Relaxed structures: GeTe

In GeTe at 2 GPa, every Te atom was replaced by S or Se. Each began in the structure of GeTe, and the atoms and the lattice relaxed at 2 GPa within its symmetry.

GeTe (Fm-3m), at 2 GPa, relaxed in r2SCAN+rVV10 (VASP):
{"group": "Fm-3m", "cell": {"a": 5.873}, "sites": [["Ge", "4a", 0, 0, 0], ["Te", "4b", 0, 0, 0.5]]}

GeTe (Fm-3m), at 2 GPa, relaxed in rev-vdW-DF2 (VASP):
{"group": "Fm-3m", "cell": {"a": 5.913}, "sites": [["Ge", "4a", 0, 0, 0], ["Te", "4b", 0, 0, 0.5]]}

GeTe (Fm-3m), at 2 GPa, relaxed in LDA (GPAW):
{"group": "Fm-3m", "cell": {"a": 5.786}, "sites": [["Ge", "4a", 0, 0, 0], ["Te", "4b", 0, 0, 0.5]]}

GeTe (Fm-3m), at 2 GPa, relaxed in vdW-DF (SIESTA):
{"group": "Fm-3m", "cell": {"a": 6.134}, "sites": [["Ge", "4a", 0, 0, 0], ["Te", "4b", 0, 0, 0.5]]}

GeS (Fm-3m), at 2 GPa, relaxed in r2SCAN+rVV10 (VASP):
{"group": "Fm-3m", "cell": {"a": 5.318}, "sites": [["Ge", "4b", 0, 0, 0.5], ["S", "4a", 0, 0, 0]]}

GeS (Fm-3m), at 2 GPa, relaxed in rev-vdW-DF2 (VASP):
{"group": "Fm-3m", "cell": {"a": 5.36}, "sites": [["Ge", "4b", 0, 0, 0.5], ["S", "4a", 0, 0, 0]]}

GeS (Fm-3m), at 2 GPa, relaxed in LDA (GPAW):
{"group": "Fm-3m", "cell": {"a": 5.245}, "sites": [["Ge", "4a", 0, 0, 0], ["S", "4b", 0, 0, 0.5]]}

GeS (Fm-3m), at 2 GPa, relaxed in vdW-DF (SIESTA):
{"group": "Fm-3m", "cell": {"a": 5.552}, "sites": [["Ge", "4b", 0, 0, 0.5], ["S", "4a", 0, 0, 0]]}

GeSe (Fm-3m), at 2 GPa, relaxed in r2SCAN+rVV10 (VASP):
{"group": "Fm-3m", "cell": {"a": 5.538}, "sites": [["Ge", "4a", 0, 0, 0], ["Se", "4b", 0, 0, 0.5]]}

GeSe (Fm-3m), at 2 GPa, relaxed in rev-vdW-DF2 (VASP):
{"group": "Fm-3m", "cell": {"a": 5.581}, "sites": [["Ge", "4b", 0, 0, 0.5], ["Se", "4a", 0, 0, 0]]}

GeSe (Fm-3m), at 2 GPa, relaxed in LDA (GPAW):
{"group": "Fm-3m", "cell": {"a": 5.462}, "sites": [["Ge", "4b", 0, 0, 0.5], ["Se", "4a", 0, 0, 0]]}

GeSe (Fm-3m), at 2 GPa, relaxed in vdW-DF (SIESTA):
{"group": "Fm-3m", "cell": {"a": 5.79}, "sites": [["Ge", "4b", 0, 0, 0.5], ["Se", "4a", 0, 0, 0]]}
